Tetragonal YIrNiP2 from first principles

YIrNiP2 was built from CaIrNiP2 (I-4m2) by replacing Ca by Y.

How was it computed?
Our DFT code relaxed the cell in PBEsol, with our DFT code's soft PAW datasets, plane waves to 420 eV, Gaussian smearing of 0.1 eV. A copy was also relaxed with the hybrid HSE06 (our DFT code).

Computing times, on virtual CPUs of a shared AMD EPYC server
Method | k-points | One run
PBEsol (our DFT code) | 9×9×9 | 31 s on 1 CPU
r2SCAN (our DFT code) | 9×9×9 | 42 s on 1 CPU
OFR2 (VASP) | 9×9×9 | not given
HSE06 (our DFT code) | 7×7×7 | 55 s on 2 CPUs
PBEsol+DMFT (w2dynamics) | 12×12×12 | not given
One run is the wall time to compute the 5-atom cell from scratch, at fixed geometry with those k-points, plus any analysis of its bands, orbitals and charges, which differs between methods. DMFT's k-points and times are for primitive cells, which can have fewer atoms, and one run covers its bands and all the iterations of its loop.

The properties listed below are for a state with no moment on Ni. The formation energy's elemental references include orthorhombic P. The plasma energy is the unscreened one, from the bands' slopes on the Fermi surface, which was sampled on a fine grid of its own, and not on the k-mesh. It is not the plasmon's energy, which is shifted by transitions between bands. Among metals that have been measured, Drude fits to optical data mostly come within 10% of such values for simple and noble metals. They are up to about 40% lower for transition metals and their compounds, and lower still for strongly correlated ones. The mean over directions is a root mean square, and can be far from the value in any one direction: here the values in the basal plane and along c differ by a factor of up to 1.6. Spin-orbit coupling can matter with Ir: in tests on metals with 5d elements, it lowered the plasma energy by 5% typically and 17% at most. The resistivity is only the part that phonons cause in a perfect, ordered crystal, by the Boltzmann equation with harmonic phonons and no thermal expansion. In tests, half of 74 compounds measured 1.1 to 2 times r2SCAN's value, or 1.2 to 2.1 times PBEsol's, in part from their defects. A quarter measured more, carbides often several times as much, and a few about a third less than was computed. Spin-orbit coupling is left out, and can matter with Ir: in tests with Ta, W, Re, Ir and Pt, leaving it out put the resistivity 4 to 36% low. The mean over directions is the inverse of the mean conductivity, and is near a polycrystal's value. HSE06 tends to make a metal's bands too wide and its moments too large, so a GGA is often nearer to measurement.

Where are the atoms?
data_YIrNiP2
_symmetry_space_group_name_H-M 'I-4m2'
_symmetry_Int_Tables_number 119
_cell_length_a 3.906
_cell_length_b 3.906
_cell_length_c 9.606
_cell_angle_alpha 90
_cell_angle_beta 90
_cell_angle_gamma 90
loop_
_atom_site_label
_atom_site_fract_x
_atom_site_fract_y
_atom_site_fract_z
P1 0 0 0.3827
Y1 0 0 0
Ni1 0 0.5 0.25
Ir1 0.5 0 0.25

What does the calculation predict?
Property | PBEsol | HSE06
Formation energy (eV/atom) | −0.996 | −1.045
Volume per atom (Å³) | 14.66 | 14.80
Resistivity from phonons at 300 K (mean over directions), in μΩ cm | 56.0 | n/a
Drude plasma energy (mean over directions), in eV | 3.92 | n/a

It has no band gap in PBEsol, and the states at the Fermi level are mainly Ni d and Ir d. It has none in HSE06 either. Dynamical mean-field theory (PBEsol+DMFT in w2dynamics; U = 8.5 eV and J = 0.93 eV on Ni d; a static U of 2 eV on P p) describes the paramagnet at 600 K. Such results depend on U and J, and some true Mott insulators stay metals. The paramagnet is a Fermi liquid. It has a mass enhancement of 1.2 and no large unscreened d moment.

What is known of its stability?
At 0 K, PBEsol finds no imaginary vibration in a supercell of 320 atoms, though r2SCAN in our DFT code finds an imaginary vibration in a supercell of 320 atoms, which may only come from too few k-points.